Relaxed structures: As

Hydrostatic pressure was applied to As. The atoms and the lattice relaxed at each pressure.

As (Cmce), relaxed in LDA (GPAW):
{"group": "Cmce", "cell": {"a": 3.714, "b": 10.773, "c": 4.206}, "sites": [["As", "8f", 0, 0.113, 0.9473]]}

As (Cmce), at 0.5 GPa, relaxed in PBE+D3(BJ) (VASP):
{"group": "Cmce", "cell": {"a": 3.744, "b": 10.791, "c": 4.231}, "sites": [["As", "8f", 0, 0.1136, 0.9477]]}

As (Cmce), at 0.5 GPa, relaxed in r2SCAN+rVV10 (VASP) (doubtful: it relaxed to a cell whose proportions differ from the given one's by over 8%):
{"group": "Cmce", "cell": {"a": 3.659, "b": 11.042, "c": 4.589}, "sites": [["As", "8f", 0, 0.1084, 0.9319]]}

As (Cmce), at 0.5 GPa, relaxed in LDA (SIESTA):
{"group": "Cmce", "cell": {"a": 3.755, "b": 10.83, "c": 4.251}, "sites": [["As", "8f", 0, 0.1138, 0.9473]]}

As (Cmce), at 1 GPa, relaxed in PBE+D3(BJ) (VASP):
{"group": "Cmce", "cell": {"a": 3.742, "b": 10.74, "c": 4.2}, "sites": [["As", "8f", 0, 0.1141, 0.949]]}

As (Cmce), at 1 GPa, relaxed in r2SCAN+rVV10 (VASP) (doubtful: it relaxed to a cell whose proportions differ from the given one's by over 8%):
{"group": "Cmce", "cell": {"a": 3.66, "b": 10.969, "c": 4.545}, "sites": [["As", "8f", 0, 0.1092, 0.9333]]}

As (Cmce), at 1 GPa, relaxed in LDA (SIESTA):
{"group": "Cmce", "cell": {"a": 3.753, "b": 10.784, "c": 4.224}, "sites": [["As", "8f", 0, 0.1142, 0.9483]]}

As (Cmce), at 2 GPa, relaxed in PBE+D3(BJ) (VASP):
{"group": "Cmce", "cell": {"a": 3.737, "b": 10.65, "c": 4.147}, "sites": [["As", "8f", 0, 0.1151, 0.9512]]}

As (Cmce), at 2 GPa, relaxed in LDA (GPAW):
{"group": "Cmce", "cell": {"a": 3.707, "b": 10.585, "c": 4.102}, "sites": [["As", "8f", 0, 0.115, 0.9518]]}

As (Cmce), at 2 GPa, relaxed in r2SCAN+rVV10 (VASP) (doubtful: it relaxed to a cell whose proportions differ from the given one's by over 8%):
{"group": "Cmce", "cell": {"a": 3.664, "b": 10.851, "c": 4.463}, "sites": [["As", "8f", 0, 0.1105, 0.9361]]}
